Relaxed structures: Ca2SiO4

In Ca2SiO4, a fraction x of the Si atoms was replaced by Ge. Every composition used one cell of 14 atoms with 2 of these sites, and the atoms and the lattice relaxed.

Ca2SiO4 (I4/mmm), relaxed in PBEsol (GPAW):
{"group": "I4/mmm", "cell": {"a": 3.579, "c": 11.606}, "sites": [["Ca", "4e", 0, 0, 0.3537], ["O", "4c", 0, 0.5, 0], ["O", "4e", 0, 0, 0.1564], ["Si", "2a", 0, 0, 0]]}

Ca4SiGeO8 (Cmmm), relaxed in PBEsol (GPAW):
{"group": "Cmmm", "cell": {"a": 5.179, "b": 11.637, "c": 5.178}, "sites": [["Ca", "4i", 0, 0.3554, 0], ["Ca", "4j", 0, 0.1472, 0.5], ["Ge", "2a", 0, 0, 0], ["O", "4i", 0, 0.1622, 0], ["O", "4j", 0, 0.3432, 0.5], ["O", "8o", 0.2433, 0.5, 0.2568], ["Si", "2c", 0, 0.5, 0.5]]}

Ca4SiGeO8 (Cmmm), relaxed in r2SCAN (VASP):
{"group": "Cmmm", "cell": {"a": 5.162, "b": 11.722, "c": 5.161}, "sites": [["Ca", "4i", 0, 0.3552, 0], ["Ca", "4j", 0, 0.1472, 0.5], ["Ge", "2a", 0, 0, 0], ["O", "4i", 0, 0.1608, 0], ["O", "4j", 0, 0.3445, 0.5], ["O", "8o", 0.2432, 0.5, 0.257], ["Si", "2c", 0, 0.5, 0.5]]}

Ca2GeO4 (I4/mmm), relaxed in HSE06 (VASP):
{"group": "I4/mmm", "cell": {"a": 3.734, "c": 11.72}, "sites": [["Ca", "4e", 0, 0, 0.3543], ["Ge", "2a", 0, 0, 0], ["O", "4c", 0, 0.5, 0], ["O", "4e", 0, 0, 0.1609]]}

Ca2GeO4 (I4/mmm), relaxed in PBEsol (GPAW):
{"group": "I4/mmm", "cell": {"a": 3.75, "c": 11.658}, "sites": [["Ca", "4e", 0, 0, 0.3546], ["Ge", "2a", 0, 0, 0], ["O", "4c", 0, 0.5, 0], ["O", "4e", 0, 0, 0.1626]]}

Ca2GeO4 (started in I4/mmm), relaxed in r2SCAN (VASP):
{"group": "Fmmm", "cell": {"a": 5.282, "b": 5.284, "c": 11.751}, "sites": [["Ca", "8i", 0, 0, 0.3543], ["Ge", "4a", 0, 0, 0], ["O", "8e", 0.25, 0.25, 0], ["O", "8i", 0, 0, 0.1612]]}
